Relaxed structures: LaS

The amount of Se in LaS was varied, by putting it in place of one S atom in cells of 54, 32 and 16 atoms. In each cell the atoms and the lattice relaxed.

Se substituting for S in LaS (Fm-3m), 3.7% Se, relaxed in PBEsol (GPAW):
{"group": "Fm-3m", "cell": {"a": 17.442}, "sites": [["La", "4b", 0, 0, 0.5], ["La", "24e", 0, 0, 0.1703], ["La", "32f", 0.1667, 0.1667, 0.1667], ["La", "48i", 0, 0.1666, 0.3334], ["S", "24e", 0, 0, 0.3347], ["S", "32f", 0.1667, 0.1667, 0.3333], ["S", "48h", 0, 0.1667, 0.1667], ["Se", "4a", 0, 0, 0]]}
